Relaxed structures: MoPd3

In MoPd3, every Pd atom was replaced by Ni, Pt or Au. Each began in the structure of MoPd3, and the atoms and the lattice relaxed within its symmetry.

MoPd3 (R-3m), relaxed in r2SCAN (our DFT code):
{"group": "R-3m", "cell": {"a": 2.767, "c": 27.104}, "sites": [["Mo", "3a", 0, 0, 0], ["Pd", "3b", 0, 0, 0.5], ["Pd", "6c", 0, 0, 0.252]]}

MoPd3 (R-3m), relaxed in PBEsol (our DFT code):
{"group": "R-3m", "cell": {"a": 2.749, "c": 26.866}, "sites": [["Mo", "3a", 0, 0, 0], ["Pd", "3b", 0, 0, 0.5], ["Pd", "6c", 0, 0, 0.2518]]}

MoPd3 (R-3m), relaxed in AM05 (Quantum ESPRESSO):
{"group": "R-3m", "cell": {"a": 2.747, "c": 26.889}, "sites": [["Mo", "3a", 0, 0, 0], ["Pd", "3b", 0, 0, 0.5], ["Pd", "6c", 0, 0, 0.2518]]}

MoPd3 (R-3m), relaxed in TM (VASP):
{"group": "R-3m", "cell": {"a": 2.76, "c": 26.975}, "sites": [["Mo", "3a", 0, 0, 0], ["Pd", "3b", 0, 0, 0.5], ["Pd", "6c", 0, 0, 0.2516]]}

MoPd3 (R-3m), relaxed in r2SCAN+rVV10 (our DFT code):
{"group": "R-3m", "cell": {"a": 2.757, "c": 26.989}, "sites": [["Mo", "3a", 0, 0, 0], ["Pd", "3b", 0, 0, 0.5], ["Pd", "6c", 0, 0, 0.2518]]}

MoPd3 (R-3m), relaxed in HSEsol (our DFT code):
{"group": "R-3m", "cell": {"a": 2.734, "c": 26.831}, "sites": [["Mo", "3a", 0, 0, 0], ["Pd", "3b", 0, 0, 0.5], ["Pd", "6c", 0, 0, 0.2521]]}

MoPd3 (R-3m), relaxed in HSE06 (our DFT code):
{"group": "R-3m", "cell": {"a": 2.759, "c": 27.111}, "sites": [["Mo", "3a", 0, 0, 0], ["Pd", "3b", 0, 0, 0.5], ["Pd", "6c", 0, 0, 0.2524]]}

MoNi3 (R-3m), spin-polarized, relaxed in r2SCAN (our DFT code):
{"group": "R-3m", "cell": {"a": 2.584, "c": 24.902}, "sites": [["Mo", "3a", 0, 0, 0], ["Ni", "3b", 0, 0, 0.5], ["Ni", "6c", 0, 0, 0.2461]]}

MoNi3 (R-3m), spin-polarized, relaxed in PBEsol (our DFT code):
{"group": "R-3m", "cell": {"a": 2.575, "c": 24.626}, "sites": [["Mo", "3a", 0, 0, 0], ["Ni", "3b", 0, 0, 0.5], ["Ni", "6c", 0, 0, 0.2467]]}

MoNi3 (R-3m), spin-polarized, relaxed in r2SCAN+rVV10 (our DFT code):
{"group": "R-3m", "cell": {"a": 2.576, "c": 24.812}, "sites": [["Mo", "3a", 0, 0, 0], ["Ni", "3b", 0, 0, 0.5], ["Ni", "6c", 0, 0, 0.246]]}

MoNi3 (R-3m), spin-polarized, relaxed in HSEsol (our DFT code):
{"group": "R-3m", "cell": {"a": 2.571, "c": 24.91}, "sites": [["Mo", "3a", 0, 0, 0], ["Ni", "3b", 0, 0, 0.5], ["Ni", "6c", 0, 0, 0.2467]]}

MoNi3 (R-3m), spin-polarized, relaxed in HSE06 (our DFT code):
{"group": "R-3m", "cell": {"a": 2.599, "c": 25.376}, "sites": [["Mo", "3a", 0, 0, 0], ["Ni", "3b", 0, 0, 0.5], ["Ni", "6c", 0, 0, 0.2469]]}

MoPt3 (R-3m), relaxed in r2SCAN (our DFT code):
{"group": "R-3m", "cell": {"a": 2.775, "c": 27.506}, "sites": [["Mo", "3a", 0, 0, 0], ["Pt", "3b", 0, 0, 0.5], ["Pt", "6c", 0, 0, 0.2531]]}

MoPt3 (R-3m), relaxed in PBEsol (our DFT code):
{"group": "R-3m", "cell": {"a": 2.761, "c": 27.286}, "sites": [["Mo", "3a", 0, 0, 0], ["Pt", "3b", 0, 0, 0.5], ["Pt", "6c", 0, 0, 0.2529]]}

MoPt3 (R-3m), relaxed in r2SCAN+rVV10 (our DFT code):
{"group": "R-3m", "cell": {"a": 2.765, "c": 27.401}, "sites": [["Mo", "3a", 0, 0, 0], ["Pt", "3b", 0, 0, 0.5], ["Pt", "6c", 0, 0, 0.2529]]}

MoPt3 (R-3m), relaxed in HSEsol (our DFT code):
{"group": "R-3m", "cell": {"a": 2.739, "c": 27.275}, "sites": [["Mo", "3a", 0, 0, 0], ["Pt", "3b", 0, 0, 0.5], ["Pt", "6c", 0, 0, 0.253]]}

MoPt3 (R-3m), relaxed in HSE06 (our DFT code):
{"group": "R-3m", "cell": {"a": 2.758, "c": 27.488}, "sites": [["Mo", "3a", 0, 0, 0], ["Pt", "3b", 0, 0, 0.5], ["Pt", "6c", 0, 0, 0.2532]]}

MoAu3 (R-3m), unstable to distortion according to a learned potential, relaxed in PBEsol (our DFT code):
{"group": "R-3m", "cell": {"a": 2.845, "c": 28.243}, "sites": [["Au", "3b", 0, 0, 0.5], ["Au", "6c", 0, 0, 0.2525], ["Mo", "3a", 0, 0, 0]]}

MoAu3 (R-3m), unstable to distortion according to a learned potential, relaxed in AM05 (Quantum ESPRESSO):
{"group": "R-3m", "cell": {"a": 2.841, "c": 28.177}, "sites": [["Au", "3b", 0, 0, 0.5], ["Au", "6c", 0, 0, 0.2525], ["Mo", "3a", 0, 0, 0]]}

MoAu3 (R-3m), unstable to distortion according to a learned potential, relaxed in TM (VASP):
{"group": "R-3m", "cell": {"a": 2.852, "c": 28.306}, "sites": [["Au", "3b", 0, 0, 0.5], ["Au", "6c", 0, 0, 0.2521], ["Mo", "3a", 0, 0, 0]]}

MoAu3 (R-3m), unstable to distortion according to a learned potential, relaxed in r2SCAN+rVV10 (our DFT code):
{"group": "R-3m", "cell": {"a": 2.854, "c": 28.405}, "sites": [["Au", "3b", 0, 0, 0.5], ["Au", "6c", 0, 0, 0.2525], ["Mo", "3a", 0, 0, 0]]}

MoAu3 (R-3m), unstable to distortion according to a learned potential, relaxed in HSEsol (our DFT code):
{"group": "R-3m", "cell": {"a": 2.819, "c": 28.513}, "sites": [["Au", "3b", 0, 0, 0.5], ["Au", "6c", 0, 0, 0.2525], ["Mo", "3a", 0, 0, 0]]}

MoAu3 (R-3m), unstable to distortion according to a learned potential, relaxed in HSE06 (our DFT code):
{"group": "R-3m", "cell": {"a": 2.845, "c": 28.824}, "sites": [["Au", "3b", 0, 0, 0.5], ["Au", "6c", 0, 0, 0.2528], ["Mo", "3a", 0, 0, 0]]}

MoNi3 (R-3m), held on the lattice of MoPd3, spin-polarized, relaxed in r2SCAN (our DFT code):
{"group": "R-3m", "cell": {"a": 2.767, "c": 27.104}, "sites": [["Mo", "3a", 0, 0, 0], ["Ni", "3b", 0, 0, 0.5], ["Ni", "6c", 0, 0, 0.249]]}

MoNi3 (R-3m), held on the lattice of MoPd3, spin-polarized, relaxed in PBEsol (our DFT code):
{"group": "R-3m", "cell": {"a": 2.749, "c": 26.866}, "sites": [["Mo", "3a", 0, 0, 0], ["Ni", "3b", 0, 0, 0.5], ["Ni", "6c", 0, 0, 0.2503]]}

MoNi3 (R-3m), held on the lattice of MoPd3, spin-polarized, relaxed in r2SCAN+rVV10 (our DFT code):
{"group": "R-3m", "cell": {"a": 2.756, "c": 26.99}, "sites": [["Mo", "3a", 0, 0, 0], ["Ni", "3b", 0, 0, 0.5], ["Ni", "6c", 0, 0, 0.2486]]}

MoNi3 (R-3m), held on the lattice of MoPd3, spin-polarized, relaxed in HSEsol (our DFT code):
{"group": "R-3m", "cell": {"a": 2.734, "c": 26.832}, "sites": [["Mo", "3a", 0, 0, 0], ["Ni", "3b", 0, 0, 0.5], ["Ni", "6c", 0, 0, 0.2478]]}

MoNi3 (R-3m), held on the lattice of MoPd3, spin-polarized, relaxed in HSE06 (our DFT code) (doubtful):
{"group": "R-3m", "cell": {"a": 2.759, "c": 27.112}, "sites": [["Mo", "3a", 0, 0, 0], ["Ni", "3b", 0, 0, 0.5], ["Ni", "6c", 0, 0, 0.2489]]}
